Relaxed structures: Mg3RhCu2

In Mg3RhCu2, every Rh atom was replaced by Ag or Au. Each began in the structure of Mg3RhCu2, and the atoms and the lattice relaxed within its symmetry.

Mg3RhCu2 (P-3m1), relaxed in AM05 (Quantum ESPRESSO):
{"group": "P-3m1", "cell": {"a": 4.371, "c": 5.379}, "sites": [["Cu", "2d", "1/3", "2/3", 0.8186], ["Mg", "1a", 0, 0, 0], ["Mg", "2d", "1/3", "2/3", 0.33], ["Rh", "1b", 0, 0, 0.5]]}

Mg3RhCu2 (P-3m1), relaxed in rSCAN (GPAW):
{"group": "P-3m1", "cell": {"a": 4.395, "c": 5.407}, "sites": [["Cu", "2d", "1/3", "2/3", 0.8217], ["Mg", "1a", 0, 0, 0], ["Mg", "2d", "1/3", "2/3", 0.3322], ["Rh", "1b", 0, 0, 0.5]]}

Mg3AgCu2 (P-3m1), relaxed in PBEsol (our DFT code):
{"group": "P-3m1", "cell": {"a": 4.483, "c": 5.506}, "sites": [["Ag", "1b", 0, 0, 0.5], ["Cu", "2d", "1/3", "2/3", 0.8283], ["Mg", "1a", 0, 0, 0], ["Mg", "2d", "1/3", "2/3", 0.3204]]}

Mg3AgCu2 (P-3m1), relaxed in AM05 (Quantum ESPRESSO):
{"group": "P-3m1", "cell": {"a": 4.479, "c": 5.502}, "sites": [["Ag", "1b", 0, 0, 0.5], ["Cu", "2d", "1/3", "2/3", 0.8284], ["Mg", "1a", 0, 0, 0], ["Mg", "2d", "1/3", "2/3", 0.3206]]}

Mg3AuCu2 (P-3m1), relaxed in PBEsol (our DFT code):
{"group": "P-3m1", "cell": {"a": 4.47, "c": 5.487}, "sites": [["Au", "1b", 0, 0, 0.5], ["Cu", "2d", "1/3", "2/3", 0.8365], ["Mg", "1a", 0, 0, 0], ["Mg", "2d", "1/3", "2/3", 0.3269]]}

Mg3AuCu2 (P-3m1), relaxed in AM05 (Quantum ESPRESSO):
{"group": "P-3m1", "cell": {"a": 4.465, "c": 5.482}, "sites": [["Au", "1b", 0, 0, 0.5], ["Cu", "2d", "1/3", "2/3", 0.8356], ["Mg", "1a", 0, 0, 0], ["Mg", "2d", "1/3", "2/3", 0.3264]]}

Mg3AuCu2 (P-3m1), relaxed in rSCAN (GPAW):
{"group": "P-3m1", "cell": {"a": 4.491, "c": 5.519}, "sites": [["Au", "1b", 0, 0, 0.5], ["Cu", "2d", "1/3", "2/3", 0.8418], ["Mg", "1a", 0, 0, 0], ["Mg", "2d", "1/3", "2/3", 0.3287]]}
